Relaxed structures: Cd2MgZnTe4

The Zn and Cd atoms of Cd2MgZnTe4 were arranged in different patterns on the sites that they share. All patterns used one cell of 16 atoms with 6 of these sites, and the atoms and the lattice relaxed.

Cd2MgZnTe4 (C2), relaxed in PBE (VASP):
{"group": "C2", "cell": {"a": 9.167, "b": 12.946, "c": 6.482, "beta": 135.0}, "sites": [["Cd", "2a", 0, 0.5001, 0], ["Cd", "2b", 0, 0.2501, 0.5], ["Mg", "2b", 0, 0.75, 0.5], ["Te", "4c", 0.2346, 0.8786, 0.9933], ["Te", "4c", 0.2412, 0.1214, 0.4758], ["Zn", "2a", 0, 0, 0]]}

Cd2MgZnTe4 (Fmm2), relaxed in PBE (VASP):
{"group": "Fmm2", "cell": {"a": 9.18, "b": 9.18, "c": 12.917}, "sites": [["Cd", "8b", 0.25, 0.25, 0.5], ["Mg", "4a", 0, 0, 0.25], ["Te", "8c", 0, 0.2413, 0.6317], ["Te", "8d", 0.2412, 0, 0.8683], ["Zn", "4a", 0, 0, 0.7499]]}
